Relaxed structures: Ga2BP3

In Ga2BP3, a fraction x of the P atoms was replaced by Sb. Every composition used one cell of 12 atoms with 6 of these sites, and the atoms and the lattice relaxed.

Ga2BSb3 (Cc), relaxed in LDA:
{"group": "Cc", "cell": {"a": 7.03, "b": 12.26, "c": 6.979, "beta": 108.81}, "sites": [["B", "4a", 0.085, 0.426, 0.503], ["Ga", "4a", 0.0826, 0.2546, 0.0001], ["Ga", "4a", 0.0847, 0.0888, 0.5], ["Sb", "4a", 0.4258, 0.418, 0.6082], ["Sb", "4a", 0.4683, 0.2266, 0.1109], ["Sb", "4a", 0.4786, 0.0688, 0.6528]]}
